TiFe7 (Im-3m)

The starting structure is a calculated one, made by putting other elements into a structure from the Materials Project or the Crystallography Open Database and relaxing it with the learned potential PET-OMat.

How was it computed?
The geometry is from r2SCAN (our DFT code, 500 eV cutoff) under symmetry constraints. Values from the machine-learned potential PET-OMat-S follow a separate relaxation.

Computing times, on virtual CPUs of a shared AMD EPYC server
Method | k-points | One run
r2SCAN (our DFT code) | 9×9×9 | 82 s on 1 CPU
r2SCAN (GPAW) | 9×9×9 | not given
r2SCAN (our DFT code, second run) | 9×9×9 | 38 s on 1 CPU
MS-B86bl (VASP) | 9×9×9 | not given
PET-OMat-S | n/a | under 1 s on 1 CPU
PBEsol+DMFT (w2dynamics) | 14×14×14 | not given
One run is the wall time to compute the 8-atom cell from scratch, at fixed geometry with those k-points, plus any analysis of its bands, orbitals and charges, which differs between methods. DMFT's k-points and times are for primitive cells, which can have fewer atoms, and one run covers its bands and all the iterations of its loop.

r2SCAN tends to overstate a metal's moments. The spins were started parallel, and another order may lie lower.

What does the calculation predict?
Property | Method and value
Formation energy (eV/atom) | PET-OMat-S gives −0.110
Volume per atom (Å³) | PET-OMat-S gives 11.74
Bulk modulus (GPa) | PET-OMat-S gives 148

The hybrid HSE06 in our DFT code has no result, as its electronic state failed the program's own checks. The hybrid HSE12 in our DFT code has no result, as its electronic state failed the program's own checks. Dynamical mean-field theory (PBEsol+DMFT in w2dynamics; U = 6.6 eV and J = 0.82 eV on Fe d; U = 3.7 eV and J = 0.57 eV on Ti d) describes the paramagnet at 600 K. Such results depend on U and J. The paramagnet is a bad metal, in which d electrons of Fe scatter too strongly to form quasiparticles, so it has no mass enhancement. It has unscreened d moments of up to 2.0 μB.

What is known of its stability?
At 0 K, PET-OMat-S finds no imaginary vibration in a supercell of 64 atoms.

Where are the atoms?
{"space_group": "Im-3m (No. 229)", "abc_angstrom": [5.775, 5.775, 5.775], "angles": [90, 90, 90], "sites": [["Ti", "2a", 0, 0, 0], ["Fe", "6b", 0, 0, 0.5], ["Fe", "8c", 0.25, 0.25, 0.25]]}